Relaxed structures: MgCd2Zn3O6

Hydrostatic pressure was applied to MgCd2Zn3O6. The atoms and the lattice relaxed at each pressure.

MgCd2Zn3O6 (Cm), at 5 GPa, relaxed in r2SCAN (VASP):
{"group": "Cm", "cell": {"a": 12.247, "b": 3.298, "c": 7.826, "beta": 104.02}, "sites": [["Cd", "2a", 0.3865, 0, 0.2847], ["Cd", "2a", 0.4487, 0, 0.8861], ["Mg", "2a", 0.2696, 0.5, 0.5583], ["O", "2a", 0.002, 0, 0.3554], ["O", "2a", 0.1067, 0.5, 0.0857], ["O", "2a", 0.1491, 0.5, 0.6864], ["O", "2a", 0.2525, 0, 0.4229], ["O", "2a", 0.3035, 0, 0.0034], ["O", "2a", 0.4238, 0.5, 0.7004], ["Zn", "2a", 0.0603, 0, 0.6103], ["Zn", "2a", 0.1192, 0, 0.2272], ["Zn", "2a", 0.2173, 0.5, 0.9397]]}

MgCd2Zn3O6 (Cm), at 5 GPa, relaxed in PBEsol (VASP):
{"group": "Cm", "cell": {"a": 12.228, "b": 3.294, "c": 7.814, "beta": 104.19}, "sites": [["Cd", "2a", 0.3866, 0, 0.2847], ["Cd", "2a", 0.4479, 0, 0.8864], ["Mg", "2a", 0.27, 0.5, 0.5581], ["O", "2a", 0.0019, 0, 0.3553], ["O", "2a", 0.1062, 0.5, 0.0854], ["O", "2a", 0.1493, 0.5, 0.6865], ["O", "2a", 0.2528, 0, 0.4215], ["O", "2a", 0.3035, 0, 0.0037], ["O", "2a", 0.4249, 0.5, 0.7018], ["Zn", "2a", 0.0606, 0, 0.6107], ["Zn", "2a", 0.1188, 0, 0.2264], ["Zn", "2a", 0.217, 0.5, 0.9404]]}

MgCd2Zn3O6 (Cm), at 10 GPa, relaxed in r2SCAN (VASP):
{"group": "Cm", "cell": {"a": 12.153, "b": 3.261, "c": 7.724, "beta": 103.94}, "sites": [["Cd", "2a", 0.385, 0, 0.2867], ["Cd", "2a", 0.4505, 0, 0.8862], ["Mg", "2a", 0.2689, 0.5, 0.56], ["O", "2a", 0.0013, 0, 0.3535], ["O", "2a", 0.1081, 0.5, 0.0856], ["O", "2a", 0.1482, 0.5, 0.6871], ["O", "2a", 0.251, 0, 0.4245], ["O", "2a", 0.3051, 0, 0.0031], ["O", "2a", 0.4232, 0.5, 0.6983], ["Zn", "2a", 0.0603, 0, 0.6091], ["Zn", "2a", 0.1189, 0, 0.2264], ["Zn", "2a", 0.219, 0.5, 0.9401]]}

MgCd2Zn3O6 (Cm), at 10 GPa, relaxed in PBEsol (VASP):
{"group": "Cm", "cell": {"a": 12.142, "b": 3.255, "c": 7.708, "beta": 104.13}, "sites": [["Cd", "2a", 0.3854, 0, 0.2867], ["Cd", "2a", 0.4495, 0, 0.887], ["Mg", "2a", 0.2692, 0.5, 0.5597], ["O", "2a", 0.0015, 0, 0.3535], ["O", "2a", 0.1075, 0.5, 0.0849], ["O", "2a", 0.1483, 0.5, 0.6868], ["O", "2a", 0.2516, 0, 0.4229], ["O", "2a", 0.3048, 0, 0.0035], ["O", "2a", 0.424, 0.5, 0.6998], ["Zn", "2a", 0.0602, 0, 0.61], ["Zn", "2a", 0.1187, 0, 0.2256], ["Zn", "2a", 0.2185, 0.5, 0.9404]]}

MgCd2Zn3O6 (Cm), at 15 GPa, relaxed in r2SCAN (VASP):
{"group": "Cm", "cell": {"a": 12.131, "b": 3.236, "c": 7.577, "beta": 104.08}, "sites": [["Cd", "2a", 0.3828, 0, 0.2924], ["Cd", "2a", 0.4537, 0, 0.8862], ["Mg", "2a", 0.2669, 0.5, 0.563], ["O", "2a", 0.1114, 0.5, 0.0849], ["O", "2a", 0.1459, 0.5, 0.688], ["O", "2a", 0.2482, 0, 0.4272], ["O", "2a", 0.3084, 0, 0.0022], ["O", "2a", 0.422, 0.5, 0.6947], ["O", "2a", 0.4994, 0.5, 0.3485], ["Zn", "2a", 0.0597, 0, 0.6076], ["Zn", "2a", 0.1179, 0, 0.2243], ["Zn", "2a", 0.2232, 0.5, 0.9418]]}

MgCd2Zn3O6 (Cm), at 15 GPa, relaxed in PBEsol (VASP):
{"group": "Cm", "cell": {"a": 12.12, "b": 3.224, "c": 7.572, "beta": 104.24}, "sites": [["Cd", "2a", 0.3831, 0, 0.2913], ["Cd", "2a", 0.4526, 0, 0.8874], ["Mg", "2a", 0.2676, 0.5, 0.5628], ["O", "2a", 0.1107, 0.5, 0.0842], ["O", "2a", 0.1463, 0.5, 0.6874], ["O", "2a", 0.2491, 0, 0.4253], ["O", "2a", 0.308, 0, 0.0023], ["O", "2a", 0.423, 0.5, 0.6964], ["O", "2a", 0.4997, 0.5, 0.3491], ["Zn", "2a", 0.0595, 0, 0.6084], ["Zn", "2a", 0.1177, 0, 0.2244], ["Zn", "2a", 0.2221, 0.5, 0.9415]]}
